Relaxed structures: GeSi11

One point defect at a time was put into GeSi11: Si vacancy (site 1 of 5); Si vacancy (site 3 of 5); Li interstitial. The perfect cell has 24 atoms. Its lattice was held, and the atoms relaxed.

A neutral Si vacancy (site 1 of 5) in GeSi11 (C222), 24-atom cell, relaxed in r2SCAN:
23
Lattice="5.4604 0 -5.4604 -5.4605 0 -5.4604 -2.7302 8.19 0" pbc="T T T"
Si -1.382 1.38 -9.57
Si -1.357 6.828 -9.522
Si 0.007 2.753 -8.207
Si -2.729 5.45 -8.184
Si 0.026 8.161 -8.166
Si -4.094 1.372 -6.845
Si 1.4 1.393 -6.841
Si -1.381 4.071 -6.819
Si 1.359 6.723 -6.848
Si -4.09 6.839 -6.845
Si 2.746 2.772 -5.482
Si -0.002 5.406 -5.461
Si -5.458 5.526 -5.459
Ge 0.024 0 -5.433
Si -2.754 2.736 -5.441
Si -1.383 1.385 -4.06
Si -4.144 4.118 -4.13
Si 1.369 4.085 -4.089
Si -1.332 6.763 -4.08
Si -0.011 8.168 -2.752
Si -0.021 2.769 -2.71
Si -1.349 4.169 -1.346
Ge -2.745 8.155 -0.027

A neutral Si vacancy (site 1 of 5) in GeSi11 (C222), 24-atom cell, relaxed in PBEsol:
23
Lattice="5.4558 0 -5.4536 -5.452 0 -5.4499 -2.7269 8.1699 0.0009" pbc="T T T"
Si -1.377 1.381 -9.599
Si -1.354 6.807 -9.52
Si 0.012 2.723 -8.186
Si -2.724 5.435 -8.173
Si 1.416 6.608 -6.936
Si -4.096 1.406 -6.813
Si 1.409 1.354 -6.815
Si -1.381 4.053 -6.794
Si -4.081 6.829 -6.822
Si 2.751 2.797 -5.523
Si 0.002 5.418 -5.455
Si -5.452 5.487 -5.451
Si -2.761 2.763 -5.383
Ge -2.686 8.134 -5.378
Si 1.371 4.075 -4.099
Si -1.381 1.38 -4.05
Si -4.094 4.184 -4.012
Si -1.364 6.672 -3.966
Si 2.714 0.008 -2.742
Si -0.034 2.786 -2.714
Si -5.412 8.117 -2.706
Si -1.408 4.254 -1.444
Ge -2.751 8.103 -0.072

A neutral Si vacancy (site 3 of 5) in GeSi11 (C222), 24-atom cell, relaxed in r2SCAN:
23
Lattice="5.4604 0 -5.4604 -5.4605 0 -5.4604 -2.7302 8.19 0" pbc="T T T"
Si -1.308 6.768 -9.565
Si -1.368 1.398 -9.518
Si -2.731 0 -8.164
Si -0.039 2.763 -8.16
Si -2.731 5.464 -8.213
Si 1.358 1.383 -6.86
Si 1.373 6.807 -6.86
Si -4.069 1.418 -6.828
Si -1.369 4.153 -6.816
Si -4.122 6.772 -6.828
Ge -5.435 0.007 -5.457
Si 2.717 2.705 -5.458
Si -2.754 2.825 -5.467
Si -5.436 5.365 -5.466
Si 0.013 5.485 -5.458
Ge -2.756 8.183 -5.457
Si -1.422 1.422 -4.104
Si 1.365 4.095 -4.112
Si -1.363 6.791 -4.057
Si 0 2.726 -2.753
Si -2.73 0 -2.746
Si -2.693 5.426 -2.701
Si -1.361 4.037 -1.356

A neutral Si vacancy (site 3 of 5) in GeSi11 (C222), 24-atom cell, relaxed in PBEsol:
23
Lattice="5.4558 0 -5.4536 -5.452 0 -5.4499 -2.7269 8.1699 0.0009" pbc="T T T"
Si -1.353 1.369 -9.504
Si -1.274 6.719 -9.548
Si 0.004 2.82 -8.231
Si -2.72 5.447 -8.193
Si -2.724 0 -8.11
Si 1.352 1.406 -6.885
Si 1.379 6.764 -6.885
Si -4.058 1.444 -6.783
Si -1.372 4.118 -6.801
Si -4.117 6.725 -6.783
Ge -0.04 0.031 -5.465
Si 2.72 2.69 -5.46
Si 0.011 5.479 -5.459
Ge -8.137 8.14 -5.462
Si -2.831 2.92 -5.372
Si -5.346 5.251 -5.371
Si -1.448 1.451 -4.097
Si 1.365 4.085 -4.107
Si -1.369 6.8 -4.053
Si -2.727 5.352 -2.778
Si -2.726 0 -2.744
Si -0.003 2.723 -2.743
Si -1.353 4.05 -1.349

A neutral Li interstitial in GeSi11 (C222), 24-atom cell, relaxed in r2SCAN:
25
Lattice="5.4604 0 -5.4604 -5.4605 0 -5.4604 -2.7302 8.19 0" pbc="T T T"
Si -1.348 1.426 -9.488
Si -1.352 6.797 -9.53
Si -2.73 0 -8.172
Si -0.005 2.813 -8.187
Si -2.734 5.451 -8.193
Si -4.081 1.391 -6.854
Si 1.346 1.428 -6.89
Si -4.11 6.799 -6.854
Si 1.384 6.762 -6.89
Si -1.387 4.115 -6.807
Ge -5.441 0.001 -5.461
Li 2.73 0 -5.461
Si -2.728 2.72 -5.466
Si 2.728 2.743 -5.456
Si 0.002 5.447 -5.456
Si -5.463 5.47 -5.466
Ge -2.749 8.189 -5.461
Si -1.379 1.393 -4.069
Si -4.095 4.095 -4.135
Si 1.365 4.095 -4.092
Si -1.383 6.764 -4.028
Si -2.73 0 -2.748
Si 0.004 2.739 -2.733
Si -2.726 5.378 -2.727
Si -1.343 4.075 -1.346

A neutral Li interstitial in GeSi11 (C222), 24-atom cell, relaxed in PBEsol:
25
Lattice="5.4558 0 -5.4536 -5.452 0 -5.4499 -2.7269 8.1699 0.0009" pbc="T T T"
Si -1.341 1.425 -9.469
Si -1.347 6.78 -9.511
Si -2.724 0 -8.161
Si -0.002 2.818 -8.173
Si -2.729 5.436 -8.181
Si 1.345 1.426 -6.883
Si 1.387 6.742 -6.883
Si -4.073 1.387 -6.845
Si -1.386 4.108 -6.79
Si -4.103 6.782 -6.845
Ge -5.434 0.002 -5.45
Li 2.729 -0.001 -5.453
Si -2.722 2.709 -5.457
Si -5.455 5.462 -5.456
Ge -2.743 8.169 -5.451
Si 2.726 2.733 -5.448
Si 0.005 5.438 -5.447
Si -1.376 1.389 -4.059
Si -4.089 4.085 -4.134
Si 1.365 4.085 -4.089
Si -1.381 6.744 -4.018
Si -2.726 0 -2.74
Si 0.006 2.735 -2.73
Si -2.721 5.354 -2.72
Si -1.338 4.061 -1.339
